Relaxed structures: Ga2AlNAs2

Films of Ga2AlNAs2 with (100) faces were cut to different thicknesses. Each has the bulk's composition, and bare surfaces. Indices refer to the conventional cell of the ordered crystal (I-4m2). The in-plane lattice was held at the bulk's, and all atoms relaxed.

The (100) surface of Ga2AlNAs2 (I-4m2), 3.7 Å film, relaxed in PBEsol (VASP):
12
Lattice="15.7582 0 0 0 3.7438 0 0 0 14.8688" pbc="T T F"
As 14.765 0 5.494
As 8.45 0 5.835
Ga 13.401 1.872 6.018
Ga 10.807 0 6.222
N 11.571 1.872 6.269
Al 7.98 1.872 7.239
Al 0.101 0 7.63
N 3.691 0 8.6
Ga 2.928 1.872 8.647
Ga 5.522 0 8.851
As 0.571 1.872 9.034
As 6.885 1.872 9.375

The (100) surface of Ga2AlNAs2 (I-4m2), 5.6 Å film, relaxed in PBEsol (VASP):
18
Lattice="15.7582 0 0 0 3.7438 0 0 0 16.7376" pbc="T T F"
As 9.601 0 6.08
As 14.139 0 6.126
N 3.817 0 6.739
Ga 3.124 1.872 6.796
Al 8.289 1.872 6.756
Ga 12.875 1.872 6.904
Ga 4.883 0 8.369
Ga 10.59 0 8.369
Al 15.258 0 8.369
As 1.143 1.872 8.369
As 6.458 1.872 8.369
N 11.621 1.872 8.369
Ga 12.875 1.872 9.833
Ga 3.124 1.872 9.941
N 3.817 0 9.999
Al 8.289 1.872 9.982
As 14.139 0 10.612
As 9.601 0 10.657

The (100) surface of Ga2AlNAs2 (I-4m2), 7.5 Å film, relaxed in PBEsol (VASP):
24
Lattice="15.7582 0 0 0 3.7438 0 0 0 18.6064" pbc="T T F"
As 13.841 0 6.141
As 9.732 0 6.335
N 3.937 0 6.593
Ga 3.287 1.872 6.588
Al 8.417 1.872 6.994
Ga 12.822 1.872 7.243
Al 15.46 0 7.983
As 1.257 1.872 7.969
Ga 4.93 0 8.226
As 6.467 1.872 8.404
Ga 10.625 0 8.645
N 11.653 1.872 8.755
N 3.774 0 9.851
Ga 2.746 1.872 9.962
As 14.346 0 10.203
Ga 12.809 1.872 10.381
As 9.136 0 10.637
Al 7.581 1.872 10.624
Ga 4.943 0 11.364
Al 0.538 0 11.612
Ga 11.167 0 12.018
N 11.816 1.872 12.013
As 1.853 1.872 12.272
As 5.962 1.872 12.466
